Relaxed structures: AlN

In AlN, every N atom was replaced by P, As or Sb. Each began in the structure of AlN, and the atoms and the lattice relaxed within its symmetry.

AlP (P63mc), relaxed in LAK (VASP):
{"group": "P6_3mc", "cell": {"a": 3.879, "c": 6.377}, "sites": [["Al", "2b", "1/3", "2/3", 0.0027], ["P", "2b", "1/3", "2/3", 0.3773]]}

AlAs (P63mc), relaxed in LAK (VASP):
{"group": "P6_3mc", "cell": {"a": 4.043, "c": 6.657}, "sites": [["Al", "2b", "1/3", "2/3", 0.0029], ["As", "2b", "1/3", "2/3", 0.3771]]}

AlSb (P63mc), relaxed in LAK (VASP):
{"group": "P6_3mc", "cell": {"a": 4.417, "c": 7.287}, "sites": [["Al", "2b", "1/3", "2/3", 0.0032], ["Sb", "2b", "1/3", "2/3", 0.3768]]}

AlSb (P63mc), relaxed in PBE (CP2K):
{"group": "P6_3mc", "cell": {"a": 4.4, "c": 7.253}, "sites": [["Al", "2b", "1/3", "2/3", 0.003], ["Sb", "2b", "1/3", "2/3", 0.377]]}
